Relaxed structures: Sn2CGe

Biaxial strain was applied to Sn2CGe in the (10-10) plane. Positive strain is tensile. Indices refer to the conventional cell of the ordered crystal (R3m). The atoms and the rest of the lattice relaxed, so that the only stress is the imposed one.

Sn2CGe (R3m), -0.5% biaxial strain in the (10-10) plane, relaxed in PBE (Quantum ESPRESSO):
{"group": "Cm", "cell": {"a": 6.906, "b": 3.951, "c": 7.068, "beta": 109.13}, "sites": [["C", "2a", 0.3752, 0.5, 0.6253], ["Ge", "2a", 0.377, 0, 0.1331], ["Sn", "2a", 0.0115, 0.5, 0.5337], ["Sn", "2a", 0.4864, 0.5, 0.9579]]}

Sn2CGe (R3m), -1% biaxial strain in the (10-10) plane, relaxed in PBE (Quantum ESPRESSO):
{"group": "Cm", "cell": {"a": 6.934, "b": 3.931, "c": 7.044, "beta": 109.4}, "sites": [["C", "2a", 0.125, 0, 0.3752], ["Ge", "2a", 0.1238, 0.5, 0.867], ["Sn", "2a", 0.0131, 0, 0.0417], ["Sn", "2a", 0.4882, 0, 0.4661]]}

Sn2CGe (R3m), -1.5% biaxial strain in the (10-10) plane, relaxed in PBE (Quantum ESPRESSO):
{"group": "Cm", "cell": {"a": 6.962, "b": 3.912, "c": 7.021, "beta": 109.69}, "sites": [["C", "2a", 0.125, 0, 0.3757], ["Ge", "2a", 0.1245, 0.5, 0.8671], ["Sn", "2a", 0.0125, 0, 0.0413], ["Sn", "2a", 0.4879, 0, 0.466]]}

Sn2CGe (R3m), -1.5% biaxial strain in the (10-10) plane, other dimensions held, relaxed in PBE (Quantum ESPRESSO):
{"group": "Cm", "cell": {"a": 6.878, "b": 3.912, "c": 6.997, "beta": 109.13}, "sites": [["C", "2a", 0.125, 0, 0.3758], ["Ge", "2a", 0.1239, 0.5, 0.8662], ["Sn", "2a", 0.0134, 0, 0.0418], ["Sn", "2a", 0.4878, 0, 0.4662]]}
